Relaxed structures: Ni8CN

In Ni8CN, the spins of the Ni atoms were started parallel, alternating in sign from one plane of Ni to the next, or absent. The atoms, the lattice and the sizes of the moments relaxed in each state.

Ni8CN (P4/mmm), spins ferromagnetic, relaxed in PBE (VASP):
{"group": "P4/mmm", "cell": {"a": 3.736, "c": 7.462}, "sites": [["C", "1d", 0.5, 0.5, 0.5], ["N", "1c", 0.5, 0.5, 0], ["Ni", "2e", 0, 0.5, 0.5], ["Ni", "2f", 0, 0.5, 0], ["Ni", "2g", 0, 0, 0.2487], ["Ni", "2h", 0.5, 0.5, 0.2529]]}

Ni8CN (P4/mmm), spins alternating (100) planes, relaxed in PBE (VASP):
{"group": "P4/mmm", "cell": {"a": 3.736, "c": 7.462}, "sites": [["C", "1d", 0.5, 0.5, 0.5], ["N", "1c", 0.5, 0.5, 0], ["Ni", "2e", 0, 0.5, 0.5], ["Ni", "2f", 0, 0.5, 0], ["Ni", "2g", 0, 0, 0.2487], ["Ni", "2h", 0.5, 0.5, 0.2529]]}

Ni8CN (P4/mmm), no spin, relaxed in PBE (VASP):
{"group": "P4/mmm", "cell": {"a": 3.734, "c": 7.45}, "sites": [["C", "1d", 0.5, 0.5, 0.5], ["N", "1c", 0.5, 0.5, 0], ["Ni", "2e", 0, 0.5, 0.5], ["Ni", "2f", 0, 0.5, 0], ["Ni", "2g", 0, 0, 0.2484], ["Ni", "2h", 0.5, 0.5, 0.2535]]}
